Relaxed structures: ZnGeAs2

In ZnGeAs2, a fraction x of the Ge atoms was replaced by Si. Every composition used one cell of 8 atoms with 2 of these sites, and the atoms and the lattice relaxed.

ZnSiAs2 (I-42d), relaxed in PBEsol (CP2K):
{"group": "I-42d", "cell": {"a": 5.63, "c": 11.011}, "sites": [["As", "8d", 0.2407, 0.75, 0.625], ["Si", "4b", 0, 0, 0.5], ["Zn", "4a", 0, 0, 0]]}
